Relaxed structures: SnSi4Ge5

Biaxial strain was applied to SnSi4Ge5 in the (0001) plane. Positive strain is tensile. Indices refer to the conventional cell of the ordered crystal (R3m). On the cubic axes of the simpler crystal in which Si and Sn aren't told apart, (0001) is of the type {111}. The atoms and the rest of the lattice relaxed, so that the only stress is the imposed one.

SnSi4Ge5 (R3m), relaxed in PBE (Quantum ESPRESSO):
{"group": "R3m", "cell": {"a": 4.042, "c": 49.642}, "sites": [["Ge", "3a", 0, 0, 0.1547], ["Ge", "3a", 0, 0, 0.3479], ["Ge", "3a", 0, 0, 0.5522], ["Ge", "3a", 0, 0, 0.7457], ["Ge", "3a", 0, 0, 0.95], ["Si", "3a", 0, 0, 0.2032], ["Si", "3a", 0, 0, 0.3968], ["Si", "3a", 0, 0, 0.6011], ["Si", "3a", 0, 0, 0.9989], ["Sn", "3a", 0, 0, 0.7996]]}

SnSi4Ge5 (R3m), -1% biaxial strain in the (0001) plane, relaxed in PBE (Quantum ESPRESSO):
{"group": "R3m", "cell": {"a": 4.0, "c": 49.861}, "sites": [["Ge", "3a", 0, 0, 0.1549], ["Ge", "3a", 0, 0, 0.348], ["Ge", "3a", 0, 0, 0.5523], ["Ge", "3a", 0, 0, 0.7458], ["Ge", "3a", 0, 0, 0.9502], ["Si", "3a", 0, 0, 0.2031], ["Si", "3a", 0, 0, 0.3967], ["Si", "3a", 0, 0, 0.601], ["Si", "3a", 0, 0, 0.9988], ["Sn", "3a", 0, 0, 0.7993]]}

SnSi4Ge5 (R3m), -2% biaxial strain in the (0001) plane, relaxed in PBE (Quantum ESPRESSO):
{"group": "R3m", "cell": {"a": 3.96, "c": 50.094}, "sites": [["Ge", "3a", 0, 0, 0.1552], ["Ge", "3a", 0, 0, 0.3481], ["Ge", "3a", 0, 0, 0.5524], ["Ge", "3a", 0, 0, 0.7458], ["Ge", "3a", 0, 0, 0.9503], ["Si", "3a", 0, 0, 0.203], ["Si", "3a", 0, 0, 0.3965], ["Si", "3a", 0, 0, 0.6009], ["Si", "3a", 0, 0, 0.9987], ["Sn", "3a", 0, 0, 0.7991]]}

SnSi4Ge5 (R3m), -3% biaxial strain in the (0001) plane, relaxed in PBE (Quantum ESPRESSO):
{"group": "R3m", "cell": {"a": 3.919, "c": 50.314}, "sites": [["Ge", "3a", 0, 0, 0.1554], ["Ge", "3a", 0, 0, 0.3482], ["Ge", "3a", 0, 0, 0.5526], ["Ge", "3a", 0, 0, 0.7458], ["Ge", "3a", 0, 0, 0.9504], ["Si", "3a", 0, 0, 0.203], ["Si", "3a", 0, 0, 0.3963], ["Si", "3a", 0, 0, 0.6008], ["Si", "3a", 0, 0, 0.9986], ["Sn", "3a", 0, 0, 0.7988]]}

SnSi4Ge5 (R3m), -3% biaxial strain in the (0001) plane, other dimensions held, relaxed in PBE (Quantum ESPRESSO):
{"group": "R3m", "cell": {"a": 3.919, "c": 49.628}, "sites": [["Ge", "3a", 0, 0, 0.1552], ["Ge", "3a", 0, 0, 0.3481], ["Ge", "3a", 0, 0, 0.5525], ["Ge", "3a", 0, 0, 0.7458], ["Ge", "3a", 0, 0, 0.9503], ["Si", "3a", 0, 0, 0.2031], ["Si", "3a", 0, 0, 0.3965], ["Si", "3a", 0, 0, 0.6009], ["Si", "3a", 0, 0, 0.9987], ["Sn", "3a", 0, 0, 0.7989]]}
